Computed properties of KRhTe2 (R-3m)

The starting structure is a calculated one from the Alexandria database (agm003192598).

Method
Structure relaxed by r2SCAN in the program VASP. Also run on that structure: G0W0@HSE06 (VASP).

Computing times, on virtual CPUs of a shared Intel Xeon server
Method | k-points | One run
r2SCAN (VASP) | 8×8×8 | not given
LAK (VASP) | 8×8×8 | not given
TM (VASP) | 8×8×8 | not given
M06-HF (VASP) | 4×4×4 | not given
HSE06 (VASP) | 4×4×4 | not given
G0W0@HSE06 (VASP) | 3×3×3 | not given
PBEsol+DMFT (w2dynamics) | 10×10×10 | 7.9 min on 8 CPUs
One run is the wall time to compute the 4-atom cell from scratch, at fixed geometry with those k-points, plus any analysis of its bands, orbitals and charges, which differs between methods. DMFT's k-points and times are for primitive cells, which can have fewer atoms, and one run covers its bands and all the iterations of its loop.

The G0W0@HSE06 k-mesh misses a band edge, which was reached by a step of 0.37 eV along the r2SCAN bands. Spin-orbit coupling is left out of the properties listed below, though the crystal holds Te. For the thermal conductivity, force constants were fitted to randomly displaced supercells, with k-meshes of their own, for the phonons' Boltzmann equation with three-phonon, four-phonon and isotope scattering. The crystal is perfect, ordered and at its 0 K volume, and conduction and scattering by electrons are left out. With r2SCAN or PBEsol, half of about 90 measured crystals came within a fifth and nine in ten within a factor of 2, not counting the softest and most anharmonic, for which no value is given. Where no program gave Born charges under r2SCAN, PBEsol's were used, which in eleven tests changed a value by up to 4%. A learned potential lacks long-range dipole forces, and is typically 10 to 25% from DFT.

Structure
{"space_group": "R-3m (No. 166, hexagonal axes)", "abc_angstrom": [4.107, 4.107, 23.147], "angles": [90, 90, 120], "sites": [["K", "3a", 0, 0, 0], ["Rh", "3b", 0, 0, 0.5], ["Te", "6c", 0, 0, 0.2227]]}

Stability
At 0 K, r2SCAN finds no imaginary vibration at the zone centre.

Properties
Property | r2SCAN | G0W0@HSE06
Band gap (eV) | 0.73 | 1.61
Formation energy (eV/atom) | −0.737 | n/a
Volume per atom (Å³) | 28.17 | n/a
Mean lattice thermal conductivity at 300 K (W/(m K)) | 3.56 | n/a

In r2SCAN the gap is indirect; the valence edge is mainly Te p; the conduction edge is mainly Rh d. M06-HF typically makes a semiconductor's gap 4.5 eV too wide. The hybrid M06-HF in the program VASP disagrees on the band gap, giving 5.39 eV. Dynamical mean-field theory (PBEsol+DMFT in w2dynamics; U = 4.5 eV and J = 0.67 eV on Rh d; a static U of 2 eV on Te p) describes the paramagnet at 600 K. Such results depend on U and J, and a gap is typically 0.6 eV off. The paramagnet is an insulator, whose states are 19% Rh d just below the gap and 36% just above. It has a gap of about 0.7 eV and no large unscreened d moment.